Magnetic moments of TmCo4C (P6/mmm)

The starting structure is that of NdCo4B (P6/mmm), with Nd replaced by Tm, and B replaced by C.

Method
VASP relaxed the atoms and the lattice in PBE, with PBE PAW potentials (C, Co, Tm_3), a 520 eV cutoff, Gaussian smearing of 0.1 eV and 6×6×4 k-points along the computed cell's own vectors. The spins are collinear and spin–orbit coupling is left out, so no moment has an orbital part. An atom's moment is the part within a sphere round it, so the atoms' moments needn't add up to the cell's. In a test, such moments on V to Ni lay typically 0.2 to 0.4 μB from measured ordered moments. In a test, a search of spin orders like the one below ended with antiparallel spins for three in four known antiferromagnets, and with parallel ones for seven in eight ferromagnets.

Computing times, on virtual CPUs of a shared Intel Xeon server
Method | k-points | Work | Runs | Total CPU time
PBE (VASP) | 6×6×4 | 1 cell of 12 atoms, relaxed | 6 | 7.9 h
A total includes any relaxation, mostly from another method's geometry, and further runs for band edges, spin states, other properties or references, whose cells and meshes can differ.

The 4f electrons of Tm are frozen in the core, as in Tm³⁺, so no computed moment includes theirs. By Hund's rules the free ion has 7 μB, from spin and orbit together, and a crystal's field can lower that. The PBE formation energy is against the pure elements, each relaxed by the same method, and has no fitted corrections. In a test on known compounds, such values lay typically 0.05 eV per atom from measured enthalpies, and over 0.18 in one case of ten. It doesn't show whether the crystal is stable against other compounds.

Structure
The crystal is hexagonal (P6/mmm). Its 12-atom cell in extended XYZ format, in Å:
12
Lattice="4.9646 0 0 -2.4823 4.2995 0 0 0 6.6655" pbc="T T T"
C 2.482 1.433 3.333
C 0 2.866 3.333
Co 2.482 1.433 0
Co -1.241 2.15 4.657
Co 1.241 2.15 2.009
Co 0 2.866 0
Co -1.241 2.15 2.009
Co 2.482 0 4.657
Co 2.482 0 2.009
Co 1.241 2.15 4.657
Tm 0 0 0
Tm 0 0 3.333

Spin moments in μB, without the 4f electrons of Tm, in the same order of atoms:
PBE: −0.02 −0.02 1.62 0.48 0.48 1.62 0.48 0.48 0.48 0.48 −0.16 −0.16

Results
Net spin moment of the 12-atom cell, without the 4f electrons of Tm: PBE gives 5.71 μB
Formation energy: PBE gives −0.185 eV/atom
Volume: PBE gives 11.86 Å³ per atom

In PBE the state given has parallel spins, and no gap or one of under 0.1 eV. Its spins started with sizes of 2.5 μB on Co. The crystal was first relaxed from a start with parallel spins, and two other patterns of signs were then tried at that geometry. The first state is the one given. The nearest other had antiparallel spins that cancel, and lay 13 meV per atom of Co above it. An order that wasn't tried may lie lower. The relaxation kept the symmetry of the atoms and their starting spins. Any distortions of under 0.02 Å were then averaged out.